Relaxed structures: KAgF4

In KAgF4, one Ag atom in 4 was replaced by Cd, Au or Hg. All runs used one cell of 24 atoms, in which the atoms and the lattice relaxed.

KAgF4 (I4/mcm), relaxed in HSE06 (our DFT code):
{"group": "I4/mcm", "cell": {"a": 5.99, "c": 11.601}, "sites": [["Ag", "4d", 0, 0.5, 0], ["F", "16l", 0.1609, 0.3391, 0.3853], ["K", "4a", 0, 0, 0.25]]}

KAgF4 (I4/mcm), relaxed in r2SCAN (our DFT code):
{"group": "I4/mcm", "cell": {"a": 5.821, "c": 11.643}, "sites": [["Ag", "4d", 0, 0.5, 0], ["F", "16l", 0.1679, 0.3321, 0.3854], ["K", "4a", 0, 0, 0.25]]}

KAgF4 (I4/mcm), relaxed in r2SCAN+D4 (our DFT code):
{"group": "I4/mcm", "cell": {"a": 5.781, "c": 11.627}, "sites": [["Ag", "4d", 0, 0.5, 0], ["F", "16l", 0.1692, 0.3308, 0.3854], ["K", "4a", 0, 0, 0.25]]}

KAgF4 (started in I4/mcm), relaxed in LDA (SIESTA):
{"group": "Fmmm", "cell": {"a": 7.919, "b": 7.92, "c": 11.476}, "sites": [["Ag", "4a", 0, 0, 0], ["Ag", "4b", 0, 0, 0.5], ["F", "16m", 0, 0.1761, 0.3846], ["F", "16n", 0.1761, 0, 0.1154], ["K", "8f", 0.25, 0.25, 0.25]]}

Cd substituting for Ag in KAgF4 (I4/mcm), 1 in 4, spin-polarized, relaxed in HSE06 (our DFT code) (doubtful: two programs disagree under PBEsol):
{"group": "Cmmm", "cell": {"a": 8.538, "b": 11.76, "c": 8.291}, "sites": [["Ag", "2b", 0, 0.5, 0], ["Ag", "2c", 0, 0.5, 0.5], ["Ag", "2d", 0, 0, 0.5], ["Cd", "2a", 0, 0, 0], ["F", "8n", 0, 0.1117, 0.3333], ["F", "8n", 0, 0.3867, 0.1645], ["F", "8p", 0.17, 0.118, 0], ["F", "8q", 0.1604, 0.387, 0.5], ["K", "8m", 0.25, 0.25, 0.2495]]}

Cd substituting for Ag in KAgF4 (I4/mcm), 1 in 4, spin-polarized, relaxed in PBEsol (our DFT code) (doubtful: two programs disagree under PBEsol):
{"group": "Cmmm", "cell": {"a": 8.406, "b": 11.697, "c": 8.144}, "sites": [["Ag", "2b", 0, 0.5, 0], ["Ag", "2c", 0, 0.5, 0.5], ["Ag", "2d", 0, 0, 0.5], ["Cd", "2a", 0, 0, 0], ["F", "8n", 0, 0.1123, 0.3282], ["F", "8n", 0, 0.3856, 0.1689], ["F", "8p", 0.174, 0.1186, 0], ["F", "8q", 0.1644, 0.386, 0.5], ["K", "8m", 0.25, 0.25, 0.2494]]}

Cd substituting for Ag in KAgF4 (I4/mcm), 1 in 4, spin-polarized, relaxed in r2SCAN (our DFT code) (doubtful: two programs disagree under PBEsol):
{"group": "Cmmm", "cell": {"a": 8.275, "b": 11.82, "c": 8.047}, "sites": [["Ag", "2b", 0, 0.5, 0], ["Ag", "2c", 0, 0.5, 0.5], ["Ag", "2d", 0, 0, 0.5], ["Cd", "2a", 0, 0, 0], ["F", "8n", 0, 0.111, 0.3252], ["F", "8n", 0, 0.3869, 0.1718], ["F", "8p", 0.178, 0.117, 0], ["F", "8q", 0.168, 0.3874, 0.5], ["K", "8m", 0.25, 0.25, 0.2499]]}

Cd substituting for Ag in KAgF4 (I4/mcm), 1 in 4, spin-polarized, relaxed in r2SCAN+D4 (our DFT code):
{"group": "Cmmm", "cell": {"a": 8.217, "b": 11.799, "c": 7.997}, "sites": [["Ag", "2b", 0, 0.5, 0], ["Ag", "2c", 0, 0.5, 0.5], ["Ag", "2d", 0, 0, 0.5], ["Cd", "2a", 0, 0, 0], ["F", "8n", 0, 0.111, 0.3239], ["F", "8n", 0, 0.3868, 0.173], ["F", "8p", 0.1794, 0.1169, 0], ["F", "8q", 0.1694, 0.3873, 0.5], ["K", "8m", 0.25, 0.25, 0.2501]]}

Cd substituting for Ag in KAgF4 (I4/mcm), 1 in 4, spin-polarized, relaxed in LDA (SIESTA):
{"group": "Cmmm", "cell": {"a": 7.941, "b": 11.651, "c": 7.74}, "sites": [["Ag", "2b", 0, 0.5, 0], ["Ag", "2c", 0, 0.5, 0.5], ["Ag", "2d", 0, 0, 0.5], ["Cd", "2a", 0, 0, 0], ["F", "8n", 0, 0.1111, 0.3154], ["F", "8n", 0, 0.386, 0.1804], ["F", "8p", 0.1879, 0.1169, 0], ["F", "8q", 0.1772, 0.3869, 0.5], ["K", "8m", 0.25, 0.25, 0.25]]}

Au substituting for Ag in KAgF4 (I4/mcm), 1 in 4, relaxed in HSE06 (our DFT code):
{"group": "Cmmm", "cell": {"a": 8.488, "b": 11.558, "c": 8.563}, "sites": [["Ag", "2b", 0, 0.5, 0], ["Ag", "2c", 0, 0.5, 0.5], ["Ag", "2d", 0, 0, 0.5], ["Au", "2a", 0, 0, 0], ["F", "8n", 0, 0.1159, 0.3418], ["F", "8n", 0, 0.385, 0.1594], ["F", "8p", 0.1621, 0.116, 0], ["F", "8q", 0.1605, 0.3849, 0.5], ["K", "8m", 0.25, 0.25, 0.2514]]}

Au substituting for Ag in KAgF4 (I4/mcm), 1 in 4, relaxed in PBEsol (our DFT code):
{"group": "Cmmm", "cell": {"a": 8.372, "b": 11.459, "c": 8.451}, "sites": [["Ag", "2b", 0, 0.5, 0], ["Ag", "2c", 0, 0.5, 0.5], ["Ag", "2d", 0, 0, 0.5], ["Au", "2a", 0, 0, 0], ["F", "8n", 0, 0.1175, 0.3385], ["F", "8n", 0, 0.3836, 0.163], ["F", "8p", 0.1657, 0.1172, 0], ["F", "8q", 0.1642, 0.3835, 0.5], ["K", "8m", 0.25, 0.25, 0.2514]]}

Au substituting for Ag in KAgF4 (I4/mcm), 1 in 4, relaxed in r2SCAN (our DFT code):
{"group": "Cmmm", "cell": {"a": 8.254, "b": 11.581, "c": 8.336}, "sites": [["Ag", "2b", 0, 0.5, 0], ["Ag", "2c", 0, 0.5, 0.5], ["Ag", "2d", 0, 0, 0.5], ["Au", "2a", 0, 0, 0], ["F", "8n", 0, 0.1163, 0.3358], ["F", "8n", 0, 0.3849, 0.166], ["F", "8p", 0.1687, 0.1159, 0], ["F", "8q", 0.1673, 0.3848, 0.5], ["K", "8m", 0.25, 0.25, 0.2513]]}

Au substituting for Ag in KAgF4 (I4/mcm), 1 in 4, relaxed in r2SCAN+D4 (our DFT code):
{"group": "Cmmm", "cell": {"a": 8.199, "b": 11.563, "c": 8.279}, "sites": [["Ag", "2b", 0, 0.5, 0], ["Ag", "2c", 0, 0.5, 0.5], ["Ag", "2d", 0, 0, 0.5], ["Au", "2a", 0, 0, 0], ["F", "8n", 0, 0.1164, 0.3346], ["F", "8n", 0, 0.3849, 0.1673], ["F", "8p", 0.1699, 0.1159, 0], ["F", "8q", 0.1685, 0.3847, 0.5], ["K", "8m", 0.25, 0.25, 0.2513]]}

Au substituting for Ag in KAgF4 (I4/mcm), 1 in 4, relaxed in LDA (SIESTA):
{"group": "Cmmm", "cell": {"a": 7.947, "b": 11.413, "c": 8.004}, "sites": [["Ag", "2b", 0, 0.5, 0], ["Ag", "2c", 0, 0.5, 0.5], ["Ag", "2d", 0, 0, 0.5], ["Au", "2a", 0, 0, 0], ["F", "8n", 0, 0.1173, 0.3279], ["F", "8n", 0, 0.3842, 0.1744], ["F", "8p", 0.1769, 0.1168, 0], ["F", "8q", 0.1753, 0.384, 0.5], ["K", "8m", 0.25, 0.25, 0.2511]]}

Hg substituting for Ag in KAgF4 (I4/mcm), 1 in 4, spin-polarized, relaxed in HSE06 (our DFT code) (doubtful: two programs disagree under PBEsol):
{"group": "Cmmm", "cell": {"a": 8.558, "b": 11.729, "c": 8.369}, "sites": [["Ag", "2b", 0, 0.5, 0], ["Ag", "2c", 0, 0.5, 0.5], ["Ag", "2d", 0, 0, 0.5], ["F", "8n", 0, 0.1128, 0.3362], ["F", "8n", 0, 0.3866, 0.1632], ["F", "8p", 0.1715, 0.1192, 0], ["F", "8q", 0.1599, 0.3867, 0.5], ["Hg", "2a", 0, 0, 0], ["K", "8m", 0.25, 0.25, 0.2507]]}

Hg substituting for Ag in KAgF4 (I4/mcm), 1 in 4, spin-polarized, relaxed in PBEsol (our DFT code) (doubtful: two programs disagree under PBEsol):
{"group": "Cmmm", "cell": {"a": 8.435, "b": 11.648, "c": 8.236}, "sites": [["Ag", "2b", 0, 0.5, 0], ["Ag", "2c", 0, 0.5, 0.5], ["Ag", "2d", 0, 0, 0.5], ["F", "8n", 0, 0.1139, 0.3318], ["F", "8n", 0, 0.3852, 0.1673], ["F", "8p", 0.1757, 0.12, 0], ["F", "8q", 0.1637, 0.3855, 0.5], ["Hg", "2a", 0, 0, 0], ["K", "8m", 0.25, 0.25, 0.2509]]}

Hg substituting for Ag in KAgF4 (I4/mcm), 1 in 4, spin-polarized, relaxed in r2SCAN (our DFT code) (doubtful: two programs disagree under PBEsol):
{"group": "Cmmm", "cell": {"a": 8.304, "b": 11.767, "c": 8.141}, "sites": [["Ag", "2b", 0, 0.5, 0], ["Ag", "2c", 0, 0.5, 0.5], ["Ag", "2d", 0, 0, 0.5], ["F", "8n", 0, 0.1127, 0.3291], ["F", "8n", 0, 0.3865, 0.1702], ["F", "8p", 0.1793, 0.1185, 0], ["F", "8q", 0.1672, 0.3868, 0.5], ["Hg", "2a", 0, 0, 0], ["K", "8m", 0.25, 0.25, 0.2512]]}

Hg substituting for Ag in KAgF4 (I4/mcm), 1 in 4, spin-polarized, relaxed in r2SCAN+D4 (our DFT code):
{"group": "Cmmm", "cell": {"a": 8.247, "b": 11.745, "c": 8.093}, "sites": [["Ag", "2b", 0, 0.5, 0], ["Ag", "2c", 0, 0.5, 0.5], ["Ag", "2d", 0, 0, 0.5], ["F", "8n", 0, 0.1128, 0.328], ["F", "8n", 0, 0.3864, 0.1714], ["F", "8p", 0.1807, 0.1184, 0], ["F", "8q", 0.1685, 0.3868, 0.5], ["Hg", "2a", 0, 0, 0], ["K", "8m", 0.25, 0.25, 0.2515]]}

Hg substituting for Ag in KAgF4 (I4/mcm), 1 in 4, spin-polarized, relaxed in LDA (SIESTA):
{"group": "Cmmm", "cell": {"a": 7.981, "b": 11.613, "c": 7.797}, "sites": [["Ag", "2b", 0, 0.5, 0], ["Ag", "2c", 0, 0.5, 0.5], ["Ag", "2d", 0, 0, 0.5], ["F", "8n", 0, 0.1126, 0.3186], ["F", "8n", 0, 0.3858, 0.1795], ["F", "8p", 0.1902, 0.1184, 0], ["F", "8q", 0.1763, 0.3866, 0.5], ["Hg", "2a", 0, 0, 0], ["K", "8m", 0.25, 0.25, 0.2513]]}
